Relaxed structures: TiRuAgAl

Films of TiRuAgAl with (110) faces were cut to different thicknesses. Each has the bulk's composition, and bare surfaces. The in-plane lattice was held at the bulk's, and all atoms relaxed.

The (110) surface of TiRuAgAl (F-43m), 4.4 Å film, relaxed in PBE (GPAW):
8
Lattice="6.2606 0 0 0 4.4269 0 0 0 15.2134" pbc="T T F"
Ag 1.497 0 6.178
Al 6.146 2.213 6.624
Ti 3.197 2.213 6.656
Ru 4.811 0 6.753
Ru 1.681 2.213 8.46
Ti 0.067 0 8.557
Al 3.016 0 8.589
Ag 4.627 2.213 9.035

The (110) surface of TiRuAgAl (F-43m), 6.6 Å film, relaxed in PBE (GPAW):
12
Lattice="6.2606 0 0 0 4.4269 0 0 0 17.4269" pbc="T T F"
Ag 1.509 0 6.433
Ti 3.181 2.213 6.528
Al 6.18 2.213 6.477
Ru 4.751 0 6.673
Al 3.133 0 8.713
Ti 6.228 0 8.713
Ru 1.646 2.213 8.713
Ag 4.705 2.213 8.713
Ru 4.751 0 10.754
Ti 3.181 2.213 10.899
Ag 1.509 0 10.994
Al 6.18 2.213 10.95

The (110) surface of TiRuAgAl (F-43m), 8.9 Å film, relaxed in PBE (GPAW):
16
Lattice="6.2606 0 0 0 4.4269 0 0 0 19.6403" pbc="T T F"
Ag 1.503 0 6.258
Al 6.148 2.213 6.537
Ru 4.744 0 6.645
Ti 3.168 2.213 6.639
Al 3.137 0 8.601
Ti 6.26 0 8.556
Ru 1.624 2.213 8.66
Ag 4.718 2.213 8.907
Ag 1.588 0 10.733
Ru 4.754 0 10.98
Al 0.007 2.213 11.039
Ti 3.129 2.213 11.085
Ti 0.038 0 13.001
Ru 1.614 2.213 12.995
Al 3.018 0 13.103
Ag 4.634 2.213 13.382
